Relaxed structures: GeSb4Te7

Biaxial strain was applied to GeSb4Te7 in the (0001) plane. Positive strain is tensile. Indices refer to the conventional cell of the ordered crystal (P-3m1). The atoms and the rest of the lattice relaxed, so that the only stress is the imposed one.

GeSb4Te7 (P-3m1), -0.8% biaxial strain in the (0001) plane, relaxed in rVV10:
{"group": "P-3m1", "cell": {"a": 4.343, "c": 24.152}, "sites": [["Ge", "1b", 0, 0, 0.5], ["Sb", "2d", "1/3", "2/3", 0.0842], ["Sb", "2d", "1/3", "2/3", 0.3434], ["Te", "1a", 0, 0, 0], ["Te", "2c", 0, 0, 0.2716], ["Te", "2d", "1/3", "2/3", 0.5716], ["Te", "2d", "1/3", "2/3", 0.8437]]}

GeSb4Te7 (P-3m1), -1.6% biaxial strain in the (0001) plane, relaxed in rVV10:
{"group": "P-3m1", "cell": {"a": 4.308, "c": 24.361}, "sites": [["Ge", "1b", 0, 0, 0.5], ["Sb", "2d", "1/3", "2/3", 0.084], ["Sb", "2d", "1/3", "2/3", 0.3437], ["Te", "1a", 0, 0, 0], ["Te", "2c", 0, 0, 0.272], ["Te", "2d", "1/3", "2/3", 0.5714], ["Te", "2d", "1/3", "2/3", 0.8439]]}

GeSb4Te7 (P-3m1), -2.4% biaxial strain in the (0001) plane, relaxed in rVV10:
{"group": "P-3m1", "cell": {"a": 4.273, "c": 24.572}, "sites": [["Ge", "1b", 0, 0, 0.5], ["Sb", "2d", "1/3", "2/3", 0.0839], ["Sb", "2d", "1/3", "2/3", 0.344], ["Te", "1a", 0, 0, 0], ["Te", "2c", 0, 0, 0.2723], ["Te", "2d", "1/3", "2/3", 0.5712], ["Te", "2d", "1/3", "2/3", 0.8441]]}

GeSb4Te7 (P-3m1), -2.4% biaxial strain in the (0001) plane, other dimensions held, relaxed in rVV10:
{"group": "P-3m1", "cell": {"a": 4.273, "c": 23.943}, "sites": [["Ge", "1b", 0, 0, 0.5], ["Sb", "2d", "1/3", "2/3", 0.0848], ["Sb", "2d", "1/3", "2/3", 0.3426], ["Te", "1a", 0, 0, 0], ["Te", "2c", 0, 0, 0.2695], ["Te", "2d", "1/3", "2/3", 0.5718], ["Te", "2d", "1/3", "2/3", 0.8419]]}
